Magnetic moments of MnNiPt2O6 (Pbam)

The starting structure is that of Pt3NiO6 (Pbam), with the Pt on one of its sites replaced by Mn.

Method
VASP relaxed the atoms and the lattice in PBE+U, with PBE PAW potentials (O, Mn_pv, Ni_pv, Pt), a 520 eV cutoff, Gaussian smearing of 0.05 eV, U = 3.9 eV on Mn d, U = 6.2 eV on Ni d and 3×2×7 k-points along the computed cell's own vectors. r2SCAN was run once at that geometry, with no U, from the same starting spins. The spins are collinear and spin–orbit coupling is left out, so no moment has an orbital part. An atom's moment is the part within a sphere round it, so the atoms' moments needn't add up to the cell's. In a test, such moments on V to Ni lay typically 0.2 to 0.4 μB from measured ordered moments. In a test, a search of spin orders like the one below ended with antiparallel spins for three in four known antiferromagnets, and with parallel ones for seven in eight ferromagnets.

Computing times, on virtual CPUs of a shared Intel Xeon server
Method | k-points | Work | Runs | Total CPU time
PBE+U (VASP) | 3×2×7 | 1 cell of 20 atoms, relaxed | 9 | 3.2 h
r2SCAN (VASP) | 3×2×7 | 1 cell of 20 atoms, fixed geometry | 1 | 45 min
A total includes any relaxation, mostly from another method's geometry, and further runs for band edges, spin states, other properties or references, whose cells and meshes can differ.

In a metal, r2SCAN tends to overstate moments. The PBE+U formation energy is against the pure elements, each relaxed by the same method but with no U on Mn or Ni. It includes the fitted corrections of Wang et al. (2021) that the Materials Project uses: −0.687 eV for each O, −1.668 eV for each Mn and −2.541 eV for each Ni. In a test on known compounds, such values lay typically 0.05 eV per atom from measured enthalpies, and over 0.18 in one case of ten. It doesn't show whether the crystal is stable against other compounds.

Structure
The crystal is orthorhombic (Pbam). Its 20-atom cell in extended XYZ format, in Å:
20
Lattice="7.0295 0 0 0 9.9739 0 0 0 3.2284" pbc="T T T"
O 6.851 1.418 1.614
O 0.179 8.555 1.614
O 3.694 6.405 1.614
O 3.336 3.569 1.614
O 1.206 3.538 0
O 5.823 6.436 0
O 2.308 8.525 0
O 4.721 1.449 0
O 1.923 1.127 0
O 5.107 8.847 0
O 1.592 6.114 0
O 5.438 3.86 0
Mn 0 4.987 0
Mn 3.515 0 0
Ni 0 0 0
Ni 3.515 4.987 0
Pt 1.61 2.389 1.614
Pt 5.42 7.585 1.614
Pt 1.905 7.376 1.614
Pt 5.125 2.598 1.614

Spin moments in μB, in the same order of atoms:
PBE+U: −0.05 −0.05 0.05 0.05 −0.02 −0.02 0.02 0.02 0.04 0.04 −0.04 −0.04 3.68 −3.68 −1.80 1.80 0.06 0.06 −0.06 −0.06
r2SCAN: −0.09 −0.09 0.09 0.09 −0.01 −0.01 0.00 0.00 0.01 0.01 −0.01 −0.01 3.41 −3.41 −1.68 1.68 0.08 0.08 −0.08 −0.08

Results
Property | Method and value
Net spin moment of the 20-atom cell | PBE+U gives 0.00 μB, r2SCAN gives 0.01 μB
Formation energy | PBE+U gives −1.154 eV/atom
Volume | PBE+U gives 11.32 Å³ per atom

In PBE+U the state given has antiparallel spins that cancel, and no gap or one of under 0.1 eV. Its spins started with sizes of 5 μB on Mn and 3 μB on Ni. The crystal was first relaxed from a start with parallel spins, and two other patterns of signs were then tried at that geometry. The lower lay 5 meV per atom of Mn or Ni below the first state, so it was relaxed in its turn and is the one given. The first had parallel spins, with a net moment of 11.05 μB for this cell. So small a difference leaves the true order open. The relaxation kept the symmetry of the atoms and their starting spins. Any distortions of under 0.02 Å were then averaged out.